Relaxed structures: Ni3Al

The amount of Pb in Ni3Al was varied, by putting it in place of one Ni atom in cells of 32, 16 and 8 atoms. In each cell the atoms and the lattice relaxed.

Ni3Al (Pm-3m), spin-polarized, relaxed in HSEsol:
{"group": "Pm-3m", "cell": {"a": 3.506}, "sites": [["Al", "1a", 0, 0, 0], ["Ni", "3c", 0, 0.5, 0.5]]}

Pb substituting for Ni in Ni3Al (Pm-3m), 4.17% Pb, spin-polarized, relaxed in r2SCAN:
{"group": "P4/mmm", "cell": {"a": 7.214, "c": 6.992}, "sites": [["Al", "4j", 0.27, 0.27, 0], ["Al", "4k", 0.2492, 0.2492, 0.5], ["Ni", "1b", 0, 0, 0.5], ["Ni", "1c", 0.5, 0.5, 0], ["Ni", "1d", 0.5, 0.5, 0.5], ["Ni", "2e", 0, 0.5, 0.5], ["Ni", "2f", 0, 0.5, 0], ["Ni", "8s", 0, 0.259, 0.2546], ["Ni", "8t", 0.2509, 0.5, 0.2561], ["Pb", "1a", 0, 0, 0]]}

Pb substituting for Ni in Ni3Al (Pm-3m), 4.17% Pb, spin-polarized, relaxed in PBEsol:
{"group": "P4/mmm", "cell": {"a": 7.205, "c": 6.965}, "sites": [["Al", "4j", 0.2696, 0.2696, 0], ["Al", "4k", 0.249, 0.249, 0.5], ["Ni", "1b", 0, 0, 0.5], ["Ni", "1c", 0.5, 0.5, 0], ["Ni", "1d", 0.5, 0.5, 0.5], ["Ni", "2e", 0, 0.5, 0.5], ["Ni", "2f", 0, 0.5, 0], ["Ni", "8s", 0, 0.2591, 0.2538], ["Ni", "8t", 0.2511, 0.5, 0.2559], ["Pb", "1a", 0, 0, 0]]}

Pb substituting for Ni in Ni3Al (Pm-3m), 8.33% Pb, spin-polarized, relaxed in r2SCAN:
{"group": "I4/mmm", "cell": {"a": 7.367, "c": 6.945}, "sites": [["Al", "8h", 0.23, 0.23, 0.5], ["Ni", "2b", 0, 0, 0.5], ["Ni", "4c", 0, 0.5, 0], ["Ni", "16n", 0, 0.2592, 0.2484], ["Pb", "2a", 0, 0, 0]]}

Pb substituting for Ni in Ni3Al (Pm-3m), 8.33% Pb, spin-polarized, relaxed in PBEsol:
{"group": "I4/mmm", "cell": {"a": 7.35, "c": 6.938}, "sites": [["Al", "8h", 0.2302, 0.2302, 0.5], ["Ni", "2b", 0, 0, 0.5], ["Ni", "4c", 0, 0.5, 0], ["Ni", "16n", 0, 0.2592, 0.2483], ["Pb", "2a", 0, 0, 0]]}

Pb substituting for Ni in Ni3Al (Pm-3m), 16.7% Pb, spin-polarized, relaxed in r2SCAN:
8
Lattice="2.6906 0 4.4194 0 4.2772 4.4194 0 -4.2772 4.4194" pbc="T T T"
Ni 1.367 -0.014 2.526
Al 0.022 0.192 4.643
Al 0.022 4.057 4.643
Ni 0.022 2.124 6.31
Pb 0.022 -2.153 6.386
Ni 1.367 -0.014 6.945
Ni 1.478 -2.153 8.523
Ni 1.256 2.124 8.523

Pb substituting for Ni in Ni3Al (Pm-3m), 16.7% Pb, spin-polarized, relaxed in PBEsol:
8
Lattice="2.6894 0 4.4097 0 4.2612 4.4097 0 -4.2612 4.4097" pbc="T T T"
Ni 1.367 -0.014 2.525
Al 0.022 0.199 4.635
Al 0.022 4.034 4.635
Ni 0.022 2.116 6.294
Pb 0.022 -2.145 6.369
Ni 1.367 -0.014 6.935
Ni 1.483 -2.145 8.499
Ni 1.251 2.116 8.499

Pb substituting for Ni in Ni3Al (Pm-3m), 16.7% Pb, spin-polarized, relaxed in HSEsol:
8
Lattice="2.6696 0 4.3699 0 4.2546 4.3699 0 -4.2546 4.3699" pbc="T T T"
Ni 1.357 -0.014 2.477
Al 0.022 0.178 4.569
Al 0.022 4.048 4.569
Pb 0.022 -2.141 6.333
Ni 0.022 2.113 6.255
Ni 1.357 -0.014 6.847
Ni 1.452 -2.141 8.453
Ni 1.261 2.113 8.453
